Relaxed structures: LiTaO3

In LiTaO3, one Li atom in 8 was replaced by Rh, Hf or Re. All runs used one cell of 40 atoms, in which the atoms and the lattice relaxed.

Rh substituting for Li in LiTaO3 (R3c), 1 in 8, spin-polarized, relaxed in PBEsol (Quantum ESPRESSO):
{"group": "R3", "cell": {"a": 10.284, "c": 13.902}, "sites": [["Li", "3a", 0, 0, 0.5059], ["Li", "9b", 0.1668, 0.3339, 0.3332], ["Li", "9b", 0.1687, 0.8266, 0.8295], ["O", "9b", 0.0199, 0.6669, 0.212], ["O", "9b", 0.0242, 0.8536, 0.7054], ["O", "9b", 0.0247, 0.356, 0.7112], ["O", "9b", 0.0269, 0.1727, 0.2137], ["O", "9b", 0.1427, 0.6741, 0.7175], ["O", "9b", 0.1472, 0.4753, 0.214], ["O", "9b", 0.1602, 0.143, 0.3804], ["O", "9b", 0.1677, 0.0113, 0.8673], ["Rh", "3a", 0, 0, 0.9771], ["Ta", "3a", 0, 0, 0.284], ["Ta", "3a", 0, 0, 0.7745], ["Ta", "9b", 0.168, 0.3393, 0.1199], ["Ta", "9b", 0.1702, 0.3419, 0.6163]]}

Rh substituting for Li in LiTaO3 (R3c), 1 in 8, spin-polarized, relaxed in r2SCAN (VASP):
{"group": "R3", "cell": {"a": 10.33, "c": 13.904}, "sites": [["Li", "3a", 0, 0, 0.5004], ["Li", "9b", 0.1659, 0.8324, 0.3332], ["Li", "9b", 0.1674, 0.8283, 0.8297], ["O", "9b", 0.0215, 0.6678, 0.2128], ["O", "9b", 0.0237, 0.8544, 0.7076], ["O", "9b", 0.0237, 0.3554, 0.7112], ["O", "9b", 0.0265, 0.1724, 0.2127], ["O", "9b", 0.1391, 0.6759, 0.7177], ["O", "9b", 0.1499, 0.4766, 0.2138], ["O", "9b", 0.1599, 0.1422, 0.3799], ["O", "9b", 0.1699, 0.0147, 0.8695], ["Rh", "3a", 0, 0, 0.9817], ["Ta", "3a", 0, 0, 0.2818], ["Ta", "3a", 0, 0, 0.7769], ["Ta", "9b", 0.1666, 0.3359, 0.6151], ["Ta", "9b", 0.1683, 0.3381, 0.1177]]}

Hf substituting for Li in LiTaO3 (R3c), 1 in 8, relaxed in PBEsol (Quantum ESPRESSO):
{"group": "R3", "cell": {"a": 10.386, "c": 13.875}, "sites": [["Hf", "3a", 0, 0, 0.982], ["Li", "3a", 0, 0, 0.4954], ["Li", "9b", 0.0063, 0.5019, 0.0034], ["Li", "9b", 0.1688, 0.3393, 0.8367], ["O", "9b", 0.0204, 0.8506, 0.7086], ["O", "9b", 0.0232, 0.6679, 0.2074], ["O", "9b", 0.0276, 0.3556, 0.7099], ["O", "9b", 0.028, 0.1723, 0.2089], ["O", "9b", 0.1502, 0.4779, 0.2088], ["O", "9b", 0.1517, 0.6705, 0.7099], ["O", "9b", 0.1636, 0.1405, 0.3744], ["O", "9b", 0.1657, 0.02, 0.8782], ["Ta", "3a", 0, 0, 0.2835], ["Ta", "3a", 0, 0, 0.784], ["Ta", "9b", 0.0107, 0.5068, 0.2863], ["Ta", "9b", 0.1674, 0.3386, 0.1204]]}

Hf substituting for Li in LiTaO3 (R3c), 1 in 8, relaxed in r2SCAN (VASP):
{"group": "R3", "cell": {"a": 10.397, "c": 13.872}, "sites": [["Hf", "3a", 0, 0, 0.9801], ["Li", "3a", 0, 0, 0.4932], ["Li", "9b", 0.0056, 0.5026, 0.0032], ["Li", "9b", 0.1683, 0.338, 0.8376], ["O", "9b", 0.0205, 0.8492, 0.7101], ["O", "9b", 0.0237, 0.6685, 0.2077], ["O", "9b", 0.0256, 0.3534, 0.7104], ["O", "9b", 0.0272, 0.1721, 0.2085], ["O", "9b", 0.1514, 0.6695, 0.7088], ["O", "9b", 0.1524, 0.4796, 0.2089], ["O", "9b", 0.1635, 0.1409, 0.3743], ["O", "9b", 0.1681, 0.0195, 0.8792], ["Ta", "3a", 0, 0, 0.2824], ["Ta", "3a", 0, 0, 0.7857], ["Ta", "9b", 0.013, 0.5082, 0.286], ["Ta", "9b", 0.1666, 0.3384, 0.1193]]}

Re substituting for Li in LiTaO3 (R3c), 1 in 8, relaxed in PBEsol (Quantum ESPRESSO):
{"group": "R3", "cell": {"a": 10.142, "c": 14.069}, "sites": [["Li", "3a", 0, 0, 0.5161], ["Li", "9b", 0.0009, 0.4948, 0.9991], ["Li", "9b", 0.1732, 0.8256, 0.8267], ["O", "9b", 0.0003, 0.1939, 0.5462], ["O", "9b", 0.0019, 0.6819, 0.5425], ["O", "9b", 0.0039, 0.8306, 0.0508], ["O", "9b", 0.0043, 0.1577, 0.8672], ["O", "9b", 0.0219, 0.8467, 0.7018], ["O", "9b", 0.0256, 0.1736, 0.2173], ["O", "9b", 0.0275, 0.3557, 0.7129], ["O", "9b", 0.1613, 0.1471, 0.382], ["Re", "3a", 0, 0, 0.9657], ["Ta", "3a", 0, 0, 0.286], ["Ta", "3a", 0, 0, 0.7651], ["Ta", "9b", 0.169, 0.3448, 0.1245], ["Ta", "9b", 0.1769, 0.8181, 0.6191]]}
